Computed properties of RuWN (Imma)

RuWN was modelled from TiWN (Imma; itself made from Ti2N by substitution) by replacing Ti by Ru.

How was it computed?
Structure relaxed by r2SCAN in our DFT code. Relaxed separately: the hybrid HSE06 (our DFT code).

Computing times, on virtual CPUs of a shared AMD EPYC server
Method | k-points | One run
r2SCAN (our DFT code) | 12×12×12 | 92 s on 1 CPU
r2SCAN+SOC (our DFT code) | 12×12×12 | 2.3 min on 2 CPUs
HSE06 (our DFT code) | 10×10×10 | 80 s on 8 CPUs
One run is the wall time to compute the 6-atom cell from scratch, at fixed geometry with those k-points, plus any analysis of its bands, orbitals and charges, which differs between methods.

A machine-learned potential finds that this structure, once disturbed, distorts and gains at least 63 meV per atom. The plasma energy is the unscreened one, from the bands' slopes on the Fermi surface, which was sampled on a fine grid of its own, and not on the k-mesh. It is not the plasmon's energy, which is shifted by transitions between bands. Among metals that have been measured, Drude fits to optical data mostly come within 10% of such values for simple and noble metals. They are up to about 40% lower for transition metals and their compounds, and lower still for strongly correlated ones. The mean over directions is a root mean square. Spin-orbit coupling can matter with W: in tests on metals with 5d elements, it lowered the plasma energy by 5% typically and 17% at most. The product ρλ of resistivity and mean free path follows from the Fermi surface alone, which was sampled on a fine grid of its own, and not on the k-mesh. It assumes one mean free path λ for all electrons, and gives neither ρ nor λ by itself. The smaller it is, the less resistivity a thin film's or wire's surfaces add. As a guide to real films it is rough: among metals that have been measured, fits to resistivity against thickness match it for some, and are larger for most, at times tenfold. The mean over directions is a harmonic one. Spin-orbit coupling can matter with W: in tests on W and Pt, it raised ρλ by 10 to 25%. HSE06 tends to make a metal's bands too wide and its moments too large, so a GGA is often nearer to measurement.

What does the calculation predict?
Method | Formation energy (eV/atom) | Volume per atom (Å³) | Drude plasma energy (mean over directions), in eV | Resistivity times mean free path, ρλ (mean over directions), in 10⁻¹⁶ Ω m²
r2SCAN | 0.095 | 11.70 | 3.87 | 12.2
HSE06 | 0.107 | 11.51 | n/a | n/a

It has no band gap in r2SCAN, and the states at the Fermi level are mainly Ru d and W d. It has none in HSE06 either. LDA in the program VASP disagrees on the formation energy, giving −0.113 eV/atom. The machine-learned potential PET-MAD-S 1.6 has no result, as it relaxes the crystal to another structure.

What is known of its stability?
At 0 K, PBEsol in our DFT code finds it unstable against strain. In r2SCAN it is unstable against its elements.

Where are the atoms?
The crystal is orthorhombic (Imma). Its primitive cell in fractional coordinates:
a, b, c = 4.994, 4.994, 4.994 Å; α, β, γ = 129.81°, 131.35°, 72.49°
N 0.1231 0.8731 0.25
N 0.8769 0.1269 0.75
Ru 0.1374 0.3874 0.75
Ru 0.8626 0.6126 0.25
W 0.3917 0.1417 0.25
W 0.6083 0.8583 0.75